Crystal record: Sr3Ca3V4O14 (Cmmm)

Sr3Ca3V4O14 was derived from Sr3V2O7 (I4/mmm) by replacing 50% of the Sr by Ca in an ordered pattern.

We optimised the atoms and lattice with plane-wave r2SCAN in our DFT code, keeping the symmetry. We then ran the hybrid HSE06 (our DFT code) on the result. For comparison we relaxed it with the machine-learned potential PET-OMAD-S.

Computing times, on virtual CPUs of a shared AMD EPYC server
Method | k-points | One run
r2SCAN (our DFT code) | 6×6×6 | 63 s on 2 CPUs
r2SCAN (VASP) | 6×6×6 | not given
r2SCAN (our DFT code, second run) | 6×6×6 | 1.8 min on 1 CPU
HSE06 (our DFT code) | 6×6×6 | 19 min on 16 CPUs
HSEsol (our DFT code) | 6×6×6 | 12 min on 16 CPUs
PET-OMAD-S | n/a | under 1 s on 1 CPU
PBEsol+DMFT (w2dynamics) | 6×8×8 | not given
One run is the wall time to compute the 24-atom cell from scratch, at fixed geometry with those k-points, plus any analysis of its bands, orbitals and charges, which differs between methods. DMFT's k-points and times are for primitive cells, which can have fewer atoms, and one run covers its bands and all the iterations of its loop.

A machine-learned potential finds that this structure, once disturbed, distorts and gains at least 8 meV per atom. HSE06 tends to make a metal's bands too wide and its moments too large, so a GGA is often nearer to measurement. The density of states is a broadened average over interpolated bands, and can be 20% or more from the value at the Fermi level itself.

{"space_group": "Cmmm (No. 65)", "abc_angstrom": [5.343, 19.857, 5.342], "angles": [90, 90, 90], "sites": [["O", "2b", 0, 0.5, 0], ["O", "2d", 0, 0, 0.5], ["O", "4i", 0, 0.3029, 0], ["O", "4j", 0, 0.193, 0.5], ["O", "16r", 0.2498, 0.0959, 0.2492], ["V", "4i", 0, 0.4037, 0], ["V", "4j", 0, 0.0961, 0.5], ["Sr", "2a", 0, 0, 0], ["Ca", "2c", 0, 0.5, 0.5], ["Ca", "4i", 0, 0.1848, 0], ["Sr", "4j", 0, 0.3139, 0.5]]}

Property | Method and value
Formation energy (eV/atom) | r2SCAN gives −3.019
Volume per atom (Å³) | r2SCAN gives 11.81, PET-OMAD-S gives 11.63
Bulk modulus (GPa) | PET-OMAD-S gives 165
Density of states within 0.4 eV of E_F (states/eV per atom) | r2SCAN gives 0.31, HSE06 gives 0.23

It has no band gap in r2SCAN, and the states at the Fermi level are mainly V d. It has none in HSE06 or HSEsol either. Dynamical mean-field theory (PBEsol+DMFT in w2dynamics; U = 5.8 eV and J = 0.64 eV on V d; a static U of 8 eV on O p) describes the paramagnet at 600 K. Such results depend on U and J, and some true Mott insulators stay metals. The paramagnet is a Fermi liquid. It has a mass enhancement of 1.7 and no large unscreened d moment.

At 0 K, PET-OMAD-S finds it unstable, with imaginary vibration at the zone centre (down to 40i cm⁻¹).